Crystal record: Ba2HgCdO4 (P4/mmm)

Ba2HgCdO4 was built from Ba2HgZnO4 (P4/mmm; itself made from HgBa2CuO4 by substitution) by replacing Zn by Cd.

How was it computed?
We optimised the atoms and lattice with plane-wave PBEsol in VASP, keeping the symmetry. For comparison we relaxed it with the machine-learned potential PET-OMat-S.

Computing times, on virtual CPUs of a shared server
Method | k-points | One run
PBEsol (VASP) | 10×10×4 | 2.2 min on 4 CPUs
PET-OMat-S | n/a | under 1 s on 1 CPU
One run is the wall time to compute the 8-atom cell from scratch, at fixed geometry with those k-points, plus any analysis of its bands, orbitals and charges, which differs between methods.

A machine-learned potential finds that this structure, once disturbed, distorts and gains at least 8 meV per atom. The density of states is a broadened average over interpolated bands, and can be 20% or more from the value at the Fermi level itself.

What does the calculation predict?
Property | PBEsol | PET-OMat-S
Formation energy (eV/atom) | −1.649 | n/a
Volume per atom (Å³) | 20.46 | 21.75
Density of states at E_F (states/eV per atom) | 0.15 | n/a

It has no band gap in PBEsol.

What is known of its stability?
At 0 K, PET-OMat-S finds it unstable, with imaginary vibration at the zone centre (down to 63i cm⁻¹).

Where are the atoms?
data_Ba2HgCdO4
_symmetry_space_group_name_H-M 'P4/mmm'
_symmetry_Int_Tables_number 123
_cell_length_a 4.239
_cell_length_b 4.239
_cell_length_c 9.108
_cell_angle_alpha 90
_cell_angle_beta 90
_cell_angle_gamma 90
loop_
_atom_site_label
_atom_site_fract_x
_atom_site_fract_y
_atom_site_fract_z
O1 0 0 0.2187
O2 0 0.5 0.5
Cd1 0 0 0.5
Ba1 0.5 0.5 0.3038
Hg1 0 0 0